Relaxed structures: Cd2STe

One point defect at a time was put into Cd2STe: Cd vacancy (site 2 of 4); S-on-Te antisite (site 1 of 2). The perfect cell has 32 atoms. Its lattice was held, and the atoms relaxed.

Cd2STe (Cm), relaxed in r2SCAN (VASP):
{"group": "Cm", "cell": {"a": 16.239, "b": 4.418, "c": 7.578, "beta": 117.79}, "sites": [["Cd", "2a", 0.0008, 0.5, 0.1793], ["Cd", "2a", 0.0009, 0, 0.6506], ["Cd", "2a", 0.2354, 0, 0.5471], ["Cd", "2a", 0.2645, 0.5, 0.1247], ["S", "2a", 0.1818, 0.5, 0.3473], ["S", "2a", 0.4447, 0.5, 0.2749], ["Te", "2a", 0.1948, 0, 0.8699], ["Te", "2a", 0.4309, 0, 0.7603]]}

A neutral Cd vacancy (site 2 of 4) in Cd2STe (Cm), 32-atom cell, spin-polarized, relaxed in r2SCAN (VASP):
31
Lattice="-3.5605 -4.4177 6.6894 3.5605 -4.4177 -6.6894 12.6784 -4.4177 6.7545" pbc="T T T"
Cd 5.224 -4.418 -2.961
Cd 9.343 -6.587 -2.298
Te 3.187 -4.418 -0.949
Cd 3.788 -6.551 0.847
Cd 3.788 -2.285 0.847
Cd 12.089 -8.835 0.86
Cd 7.485 -8.835 1.256
Cd 7.563 -4.418 1.339
S 14.385 -8.835 1.902
S 6.2 -6.614 1.867
S 9.886 -8.835 2.305
S 1.679 -6.631 2.375
S 1.679 -2.204 2.375
Cd 10.202 -10.984 3.729
Cd 10.202 -6.687 3.729
Cd 1.816 -4.418 3.696
Cd 5.782 -6.666 4.392
Te 12.673 -10.773 5.127
Te 12.673 -6.898 5.127
Te 4.28 -4.418 5.128
Te 4.163 -8.835 5.177
Te 8.232 -11.038 5.78
Te 8.232 -6.633 5.78
Te 0.011 -4.418 5.864
Cd 8.465 -8.835 7.544
Cd 12.011 -11.101 7.898
Cd 12.011 -6.57 7.898
S 10.811 -8.835 8.601
S 2.64 -6.639 8.556
S 6.384 -8.835 9.111
Cd 10.273 -8.835 11.125

A neutral Cd vacancy (site 2 of 4) in Cd2STe (Cm), 32-atom cell, spin-polarized, relaxed in PBEsol (VASP) (doubtful):
31
Lattice="-3.5226 -4.3732 6.6359 3.5226 -4.3732 -6.6359 12.5527 -4.3732 6.7055" pbc="T T T"
Cd 5.174 -4.373 -2.901
Cd 9.253 -6.528 -2.285
Te 3.099 -4.373 -0.974
Cd 3.753 -6.455 0.819
Cd 3.753 -2.292 0.819
Cd 11.964 -8.746 0.86
Cd 7.409 -8.746 1.253
Cd 7.491 -4.373 1.325
S 6.137 -6.545 1.848
S 14.227 -8.746 1.936
S 9.788 -8.746 2.293
S 1.666 -6.572 2.353
S 1.666 -2.175 2.353
Cd 10.123 -10.877 3.707
Cd 10.123 -6.615 3.707
Cd 1.788 -4.373 3.652
Cd 5.731 -6.591 4.351
Te 12.561 -10.625 5.099
Te 4.14 -8.746 5.14
Te 12.561 -6.868 5.099
Te 4.227 -4.373 5.094
Te 8.16 -10.93 5.733
Te 8.16 -6.563 5.733
Te 0.003 -4.373 5.812
Cd 8.379 -8.746 7.486
Cd 11.893 -10.993 7.843
Cd 11.893 -6.5 7.843
S 10.699 -8.746 8.547
S 2.614 -6.575 8.484
S 6.324 -8.746 9.044
Cd 10.146 -8.746 11.052

A neutral S-on-Te antisite (site 1 of 2) in Cd2STe (Cm), 32-atom cell, relaxed in r2SCAN (VASP):
32
Lattice="-3.5605 -4.4177 6.6894 3.5605 -4.4177 -6.6894 12.6784 -4.4177 6.7545" pbc="T T T"
Cd 5.357 -4.418 -2.904
Cd 9.348 -6.626 -2.342
Cd 1.482 -4.418 -2.194
S 3.673 -4.418 -0.867
Cd 3.803 -6.493 0.708
Cd 3.803 -2.343 0.708
Cd 11.989 -8.835 0.916
Cd 7.441 -8.835 1.223
Cd -0.625 -6.632 1.218
Cd -0.625 -2.204 1.218
Cd 7.527 -4.418 1.268
S 6.184 -6.6 1.822
S 14.383 -8.835 1.982
S 1.728 -6.635 2.332
S 1.728 -2.2 2.332
S 9.811 -8.835 2.358
Cd 10.037 -11.019 3.731
Cd 10.037 -6.652 3.731
Cd 1.854 -4.418 3.662
Cd 5.787 -6.627 4.348
Te 4.263 -8.835 5.137
Te 4.274 -4.418 5.11
Te 12.471 -10.994 5.17
Te 12.471 -6.677 5.17
Te 8.173 -11.061 5.847
Te 8.173 -6.61 5.847
Te 0.05 -4.418 5.825
Cd 8.398 -8.835 7.543
S 2.624 -6.653 8.511
S 10.785 -8.835 8.582
S 6.306 -8.835 9.094
Cd 10.348 -8.835 11.097

A neutral S-on-Te antisite (site 1 of 2) in Cd2STe (Cm), 32-atom cell, relaxed in PBEsol (VASP):
32
Lattice="-3.5226 -4.3732 6.6359 3.5226 -4.3732 -6.6359 12.5527 -4.3732 6.7055" pbc="T T T"
Cd 5.31 -4.373 -2.878
Cd 9.254 -6.562 -2.323
Cd 1.471 -4.373 -2.175
S 3.641 -4.373 -0.861
Cd 3.763 -6.427 0.7
Cd 3.763 -2.319 0.7
Cd 11.867 -8.746 0.908
Cd 7.363 -8.746 1.218
Cd -0.621 -6.566 1.212
Cd -0.621 -2.18 1.212
Cd 7.452 -4.373 1.264
S 6.119 -6.533 1.808
S 14.231 -8.746 1.974
S 9.713 -8.746 2.339
S 1.713 -6.571 2.314
S 1.713 -2.175 2.314
Cd 1.837 -4.373 3.631
Cd 9.943 -10.906 3.703
Cd 9.943 -6.587 3.703
Cd 5.732 -6.558 4.313
Te 12.345 -10.88 5.141
Te 4.227 -8.746 5.106
Te 12.345 -6.612 5.141
Te 4.227 -4.373 5.076
Te 8.095 -10.951 5.799
Te 8.095 -6.542 5.799
Te 0.051 -4.373 5.777
Cd 8.314 -8.746 7.481
S 2.596 -6.587 8.444
S 10.674 -8.746 8.519
S 6.249 -8.746 9.025
Cd 10.243 -8.746 11.013
